Relaxed structures: NiCuAl2

In NiCuAl2, every Ni atom was replaced by Ir or Pt. Each began in the structure of NiCuAl2, and the atoms and the lattice relaxed within its symmetry.

NiCuAl2 (P-6m2), relaxed in r2SCAN (our DFT code):
{"group": "P-6m2", "cell": {"a": 2.738, "c": 7.838}, "sites": [["Al", "2h", "1/3", "2/3", 0.2388], ["Cu", "1b", 0, 0, 0.5], ["Ni", "1a", 0, 0, 0]]}

NiCuAl2 (P-6m2), relaxed in SOGGA11 (VASP):
{"group": "P-6m2", "cell": {"a": 2.822, "c": 7.99}, "sites": [["Al", "2h", "1/3", "2/3", 0.2388], ["Cu", "1b", 0, 0, 0.5], ["Ni", "1a", 0, 0, 0]]}

NiCuAl2 (P-6m2), relaxed in r2SCAN+rVV10 (our DFT code):
{"group": "P-6m2", "cell": {"a": 2.731, "c": 7.826}, "sites": [["Al", "2h", "1/3", "2/3", 0.239], ["Cu", "1b", 0, 0, 0.5], ["Ni", "1a", 0, 0, 0]]}

NiCuAl2 (P-6m2), relaxed in HSE06 (our DFT code):
{"group": "P-6m2", "cell": {"a": 2.77, "c": 7.803}, "sites": [["Al", "2h", "1/3", "2/3", 0.2353], ["Cu", "1b", 0, 0, 0.5], ["Ni", "1a", 0, 0, 0]]}

IrCuAl2 (P-6m2), relaxed in r2SCAN (our DFT code):
{"group": "P-6m2", "cell": {"a": 2.828, "c": 7.991}, "sites": [["Al", "2h", "1/3", "2/3", 0.25], ["Cu", "1b", 0, 0, 0.5], ["Ir", "1a", 0, 0, 0]]}

IrCuAl2 (P-6m2), relaxed in SOGGA11 (VASP):
{"group": "P-6m2", "cell": {"a": 2.898, "c": 7.988}, "sites": [["Al", "2h", "1/3", "2/3", 0.2434], ["Cu", "1b", 0, 0, 0.5], ["Ir", "1a", 0, 0, 0]]}

IrCuAl2 (P-6m2), relaxed in r2SCAN+rVV10 (our DFT code):
{"group": "P-6m2", "cell": {"a": 2.819, "c": 7.984}, "sites": [["Al", "2h", "1/3", "2/3", 0.2503], ["Cu", "1b", 0, 0, 0.5], ["Ir", "1a", 0, 0, 0]]}

IrCuAl2 (P-6m2), relaxed in HSE06 (our DFT code):
{"group": "P-6m2", "cell": {"a": 2.84, "c": 7.991}, "sites": [["Al", "2h", "1/3", "2/3", 0.2473], ["Cu", "1b", 0, 0, 0.5], ["Ir", "1a", 0, 0, 0]]}

PtCuAl2 (P-6m2), relaxed in r2SCAN (our DFT code):
{"group": "P-6m2", "cell": {"a": 2.88, "c": 7.948}, "sites": [["Al", "2h", "1/3", "2/3", 0.2536], ["Cu", "1b", 0, 0, 0.5], ["Pt", "1a", 0, 0, 0]]}

PtCuAl2 (P-6m2), relaxed in SOGGA11 (VASP):
{"group": "P-6m2", "cell": {"a": 2.937, "c": 7.978}, "sites": [["Al", "2h", "1/3", "2/3", 0.2475], ["Cu", "1b", 0, 0, 0.5], ["Pt", "1a", 0, 0, 0]]}

PtCuAl2 (P-6m2), relaxed in r2SCAN+rVV10 (our DFT code):
{"group": "P-6m2", "cell": {"a": 2.87, "c": 7.94}, "sites": [["Al", "2h", "1/3", "2/3", 0.2538], ["Cu", "1b", 0, 0, 0.5], ["Pt", "1a", 0, 0, 0]]}

PtCuAl2 (P-6m2), relaxed in HSE06 (our DFT code):
{"group": "P-6m2", "cell": {"a": 2.901, "c": 7.953}, "sites": [["Al", "2h", "1/3", "2/3", 0.25], ["Cu", "1b", 0, 0, 0.5], ["Pt", "1a", 0, 0, 0]]}

IrCuAl2 (P-6m2), held on the lattice of NiCuAl2, relaxed in r2SCAN (our DFT code):
{"group": "P-6m2", "cell": {"a": 2.738, "c": 7.838}, "sites": [["Al", "2h", "1/3", "2/3", 0.2536], ["Cu", "1b", 0, 0, 0.5], ["Ir", "1a", 0, 0, 0]]}

IrCuAl2 (P-6m2), held on the lattice of NiCuAl2, relaxed in PBEsol (our DFT code):
{"group": "P-6m2", "cell": {"a": 2.745, "c": 7.792}, "sites": [["Al", "2h", "1/3", "2/3", 0.2544], ["Cu", "1b", 0, 0, 0.5], ["Ir", "1a", 0, 0, 0]]}

IrCuAl2 (P-6m2), held on the lattice of NiCuAl2, relaxed in SOGGA11 (VASP):
{"group": "P-6m2", "cell": {"a": 2.821, "c": 7.99}, "sites": [["Al", "2h", "1/3", "2/3", 0.2465], ["Cu", "1b", 0, 0, 0.5], ["Ir", "1a", 0, 0, 0]]}

IrCuAl2 (P-6m2), held on the lattice of NiCuAl2, relaxed in LDA (GPAW):
{"group": "P-6m2", "cell": {"a": 2.723, "c": 7.691}, "sites": [["Al", "2h", "1/3", "2/3", 0.2555], ["Cu", "1b", 0, 0, 0.5], ["Ir", "1a", 0, 0, 0]]}

IrCuAl2 (P-6m2), held on the lattice of NiCuAl2, relaxed in r2SCAN+rVV10 (our DFT code):
{"group": "P-6m2", "cell": {"a": 2.731, "c": 7.825}, "sites": [["Al", "2h", "1/3", "2/3", 0.2538], ["Cu", "1b", 0, 0, 0.5], ["Ir", "1a", 0, 0, 0]]}

IrCuAl2 (P-6m2), held on the lattice of NiCuAl2, relaxed in HSE06 (our DFT code):
{"group": "P-6m2", "cell": {"a": 2.77, "c": 7.803}, "sites": [["Al", "2h", "1/3", "2/3", 0.2516], ["Cu", "1b", 0, 0, 0.5], ["Ir", "1a", 0, 0, 0]]}
